Relaxed structures: Sn2GeSiO8

Biaxial strain was applied to Sn2GeSiO8 in the (001) plane. Positive strain is tensile. Indices refer to the conventional cell of the ordered crystal (Imm2). On the tetragonal axes of the simpler crystal in which Si and Ge aren't told apart, (001) is of the type {001}. The atoms and the rest of the lattice relaxed, so that the only stress is the imposed one.

Sn2GeSiO8 (Imm2), -1.2% biaxial strain in the (001) plane, relaxed in PBE (VASP):
{"group": "Imm2", "cell": {"a": 6.445, "b": 6.479, "c": 6.087}, "sites": [["Ge", "2a", 0, 0, 0.0026], ["O", "4c", 0.1845, 0.5, 0.9695], ["O", "4c", 0.188, 0.5, 0.5293], ["O", "4d", 0, 0.1917, 0.2326], ["O", "4d", 0, 0.1993, 0.7658], ["Si", "2b", 0, 0.5, 0.7535], ["Sn", "2a", 0, 0, 0.4999], ["Sn", "2b", 0, 0.5, 0.2498]]}

Sn2GeSiO8 (Imm2), -2.4% biaxial strain in the (001) plane, relaxed in PBE (VASP):
{"group": "Imm2", "cell": {"a": 6.367, "b": 6.401, "c": 6.136}, "sites": [["Ge", "2a", 0, 0, 0.0026], ["O", "4c", 0.1848, 0.5, 0.9698], ["O", "4c", 0.1892, 0.5, 0.5288], ["O", "4d", 0, 0.1916, 0.2327], ["O", "4d", 0, 0.2006, 0.7654], ["Si", "2b", 0, 0.5, 0.7538], ["Sn", "2a", 0, 0, 0.5003], ["Sn", "2b", 0, 0.5, 0.2499]]}

Sn2GeSiO8 (Imm2), -3.6% biaxial strain in the (001) plane, relaxed in PBE (VASP):
{"group": "Imm2", "cell": {"a": 6.289, "b": 6.322, "c": 6.188}, "sites": [["Ge", "2a", 0, 0, 0.0026], ["O", "4c", 0.1849, 0.5, 0.97], ["O", "4c", 0.1901, 0.5, 0.5283], ["O", "4d", 0, 0.1913, 0.2329], ["O", "4d", 0, 0.2017, 0.7651], ["Si", "2b", 0, 0.5, 0.754], ["Sn", "2a", 0, 0, 0.5007], ["Sn", "2b", 0, 0.5, 0.2501]]}

Sn2GeSiO8 (Imm2), -3.6% biaxial strain in the (001) plane, other dimensions held, relaxed in PBE (VASP):
{"group": "Imm2", "cell": {"a": 6.289, "b": 6.322, "c": 6.044}, "sites": [["Ge", "2a", 0, 0, 0.0021], ["O", "4c", 0.1855, 0.5, 0.9698], ["O", "4c", 0.1905, 0.5, 0.5286], ["O", "4d", 0, 0.192, 0.2325], ["O", "4d", 0, 0.2021, 0.7657], ["Si", "2b", 0, 0.5, 0.7534], ["Sn", "2a", 0, 0, 0.5009], ["Sn", "2b", 0, 0.5, 0.2502]]}
